Relaxed structures: Zr2Ni

Films of Zr2Ni with (101) faces were cut to different thicknesses. Each has the bulk's composition, and bare surfaces. The in-plane lattice was held at the bulk's, and all atoms relaxed.

Zr2Ni (I4/mcm), relaxed in r2SCAN (VASP):
{"group": "I4/mcm", "cell": {"a": 6.469, "c": 5.244}, "sites": [["Ni", "4a", 0, 0, 0.25], ["Zr", "8h", 0.1641, 0.3359, 0.5]]}

The (101) surface of Zr2Ni (I4/mcm), 4.0 Å film, relaxed in r2SCAN (VASP):
6
Lattice="5.2725 -0.011 0 -1.2935 5.1113 0 0 0 15.7072" pbc="T T F"
Zr 1.824 3.958 6.619
Ni -0.736 4.701 6.98
Zr 4.545 1.889 7.182
Zr 2.004 1.206 8.525
Ni 0.719 3.517 8.727
Zr 3.431 4.249 9.088

The (101) surface of Zr2Ni (I4/mcm), 6.0 Å film, relaxed in r2SCAN (VASP):
9
Lattice="5.2725 -0.011 0 -1.2935 5.1113 0 0 0 17.7159" pbc="T T F"
Zr 1.743 4.007 6.576
Ni -0.767 4.618 6.895
Zr 4.556 1.936 7.223
Zr 2.01 1.273 8.549
Ni 0.661 3.642 8.858
Zr 3.307 4.364 9.167
Zr 4.624 1.883 10.493
Ni 1.954 2.495 10.821
Zr 0.752 4.781 11.14

The (101) surface of Zr2Ni (I4/mcm), 8.0 Å film, relaxed in r2SCAN (VASP):
12
Lattice="5.2725 -0.011 0 -1.2935 5.1113 0 0 0 19.7247" pbc="T T F"
Zr 1.743 3.988 6.541
Ni -0.78 4.591 6.892
Zr 4.526 1.91 7.195
Zr 1.973 1.241 8.493
Ni 0.653 3.571 8.792
Zr 3.26 4.303 9.153
Zr 4.565 1.899 10.572
Ni 1.9 2.642 10.933
Zr 0.58 4.972 11.231
Zr 3.299 4.292 12.53
Ni 3.333 1.622 12.833
Zr 0.81 2.225 13.184

The (101) surface of Zr2Ni (I4/mcm), 10.0 Å film, relaxed in r2SCAN (VASP):
15
Lattice="5.2725 -0.011 0 -1.2935 5.1113 0 0 0 21.7334" pbc="T T F"
Zr 1.767 4.004 6.531
Ni -0.77 4.612 6.876
Zr 4.532 1.938 7.183
Zr 1.977 1.25 8.486
Ni 0.677 3.602 8.78
Zr 3.285 4.321 9.143
Zr 4.568 1.901 10.503
Ni 1.937 2.629 10.867
Zr 0.591 5.003 11.231
Zr 3.251 4.348 12.591
Ni 3.187 1.643 12.953
Zr 0.59 2.331 13.248
Zr 0.636 4.977 14.551
Ni 4.519 0.486 14.858
Zr 3.312 2.798 15.203
